Relaxed structures: TaNbCN

Films of TaNbCN with (11-20) faces were cut to different thicknesses. Each has the bulk's composition, and bare surfaces. The in-plane lattice was held at the bulk's, and all atoms relaxed.

TaNbCN (P3m1), relaxed in r2SCAN (VASP):
{"group": "P3m1", "cell": {"a": 2.999, "c": 5.734}, "sites": [["C", "1b", "1/3", "2/3", 0.9986], ["N", "1b", "1/3", "2/3", 0.5018], ["Nb", "1c", "2/3", "1/3", 0.2467], ["Ta", "1c", "2/3", "1/3", 0.7529]]}

The (11-20) surface of TaNbCN (P3m1), 4.5 Å film, relaxed in r2SCAN (VASP):
12
Lattice="5.7339 0 0 0 5.1938 0 0 0 15.9778" pbc="T T F"
C 5.73 0.77 6.63
Ta 1.434 4.484 6.615
Nb 4.311 4.453 6.589
N 2.864 0.723 6.674
Ta 1.421 1.702 7.989
Nb 4.31 1.709 7.989
N 2.859 3.425 7.989
C 0.004 3.469 7.989
N 2.864 0.723 9.304
C 5.73 0.77 9.348
Ta 1.434 4.484 9.363
Nb 4.311 4.453 9.389

The (11-20) surface of TaNbCN (P3m1), 4.5 Å film, relaxed in PBEsol (VASP):
12
Lattice="5.7054 0 0 0 5.1577 0 0 0 15.9778" pbc="T T F"
C 5.701 0.765 6.646
Ta 1.425 4.437 6.62
Nb 4.287 4.416 6.596
N 2.852 0.719 6.688
Ta 1.422 1.7 7.989
Nb 4.284 1.704 7.989
N 2.852 3.414 7.989
C 5.704 3.453 7.989
N 2.852 0.719 9.29
C 5.701 0.765 9.332
Ta 1.425 4.437 9.358
Nb 4.287 4.416 9.382

The (11-20) surface of TaNbCN (P3m1), 6.0 Å film, relaxed in r2SCAN (VASP):
16
Lattice="5.7339 0 0 0 5.1938 0 0 0 17.4667" pbc="T T F"
Ta 1.44 4.493 6.626
Nb 4.324 4.478 6.594
N 2.865 0.711 6.73
C 5.728 0.757 6.658
N 2.851 3.426 7.907
C 0.005 3.464 7.933
Ta 1.412 1.721 7.982
Nb 4.311 1.724 7.991
C 0.005 0.867 9.533
Ta 1.412 4.318 9.485
Nb 4.311 4.321 9.476
N 2.851 0.829 9.559
N 2.865 3.308 10.737
Ta 1.44 1.897 10.84
C 5.728 3.354 10.809
Nb 4.324 1.881 10.872

The (11-20) surface of TaNbCN (P3m1), 6.0 Å film, relaxed in PBEsol (VASP):
16
Lattice="5.7054 0 0 0 5.1577 0 0 0 17.4667" pbc="T T F"
Ta 1.431 4.441 6.631
Nb 4.292 4.428 6.602
N 2.853 0.704 6.741
C 5.699 0.748 6.671
N 2.845 3.423 7.939
Ta 1.414 1.716 7.981
Nb 4.286 1.717 7.989
C 0.001 3.453 7.958
N 2.845 0.844 9.528
C 0.001 0.874 9.509
Ta 1.414 4.295 9.486
Nb 4.286 4.296 9.477
N 2.853 3.283 10.726
Ta 1.431 1.862 10.835
C 5.699 3.327 10.796
Nb 4.292 1.849 10.864

The (11-20) surface of TaNbCN (P3m1), 7.4 Å film, relaxed in r2SCAN (VASP):
20
Lattice="5.7339 0 0 0 5.1938 0 0 0 18.9556" pbc="T T F"
C 5.724 0.747 6.65
Ta 1.442 4.505 6.62
Nb 4.322 4.47 6.585
N 2.871 0.71 6.724
N 2.848 3.438 7.943
C 0.009 3.452 7.916
Ta 1.422 1.718 7.998
Nb 4.307 1.729 7.996
C 0.002 0.888 9.478
N 2.854 0.882 9.478
Ta 1.419 4.319 9.478
Nb 4.308 4.313 9.478
Ta 1.422 1.718 10.958
Nb 4.307 1.729 10.96
N 2.848 3.438 11.012
C 0.009 3.452 11.039
N 2.871 0.71 12.232
C 5.724 0.747 12.306
Ta 1.442 4.505 12.335
Nb 4.322 4.47 12.371

The (11-20) surface of TaNbCN (P3m1), 7.4 Å film, relaxed in PBEsol (VASP):
20
Lattice="5.7054 0 0 0 5.1577 0 0 0 18.9556" pbc="T T F"
Ta 1.432 4.448 6.627
Nb 4.291 4.421 6.597
N 2.858 0.703 6.747
C 5.696 0.741 6.674
C 0.005 3.44 7.941
Ta 1.42 1.71 7.996
Nb 4.283 1.719 7.999
N 2.842 3.427 7.965
C 0.001 0.884 9.478
N 2.846 0.879 9.478
Ta 1.42 4.301 9.478
Nb 4.283 4.292 9.478
Ta 1.42 1.71 10.96
Nb 4.283 1.719 10.957
C 0.005 3.44 11.014
N 2.842 3.427 10.99
N 2.858 0.703 12.209
C 5.696 0.741 12.282
Ta 1.432 4.448 12.329
Nb 4.291 4.421 12.359

The (11-20) surface of TaNbCN (P3m1), 8.9 Å film, relaxed in r2SCAN (VASP):
24
Lattice="5.7339 0 0 0 5.1938 0 0 0 20.4444" pbc="T T F"
Ta 1.444 4.501 6.614
Nb 4.319 4.49 6.565
N 2.868 0.717 6.73
C 5.731 0.752 6.652
C 0.004 3.446 7.871
N 2.854 3.435 7.909
Ta 1.421 1.723 7.99
Nb 4.308 1.722 7.977
C 0 0.874 9.471
N 2.857 0.874 9.496
Ta 1.42 4.314 9.496
Nb 4.311 4.314 9.478
Ta 1.42 1.717 10.949
N 2.857 3.471 10.949
Nb 4.311 1.718 10.966
C 0 3.471 10.974
N 2.854 0.838 12.535
Ta 1.421 4.32 12.454
Nb 4.308 4.319 12.468
C 0.004 0.85 12.573
N 2.868 3.314 13.714
Ta 1.444 1.904 13.83
C 5.731 3.348 13.793
Nb 4.319 1.893 13.88

The (11-20) surface of TaNbCN (P3m1), 8.9 Å film, relaxed in PBEsol (VASP):
24
Lattice="5.7054 0 0 0 5.1577 0 0 0 20.4444" pbc="T T F"
Ta 1.433 4.445 6.626
Nb 4.29 4.432 6.589
N 2.855 0.705 6.749
C 5.701 0.746 6.669
C 0.002 3.441 7.92
N 2.845 3.426 7.949
Ta 1.418 1.712 7.991
Nb 4.285 1.713 7.984
C 0 0.873 9.467
N 2.847 0.872 9.49
Ta 1.417 4.291 9.495
Nb 4.286 4.29 9.485
Ta 1.417 1.712 10.949
Nb 4.286 1.711 10.959
C 0 3.452 10.978
N 2.847 3.451 10.954
N 2.845 0.847 12.495
C 0.002 0.862 12.524
Ta 1.418 4.291 12.454
Nb 4.285 4.292 12.461
N 2.855 3.284 13.696
Ta 1.433 1.866 13.818
C 5.701 3.324 13.775
Nb 4.29 1.853 13.855
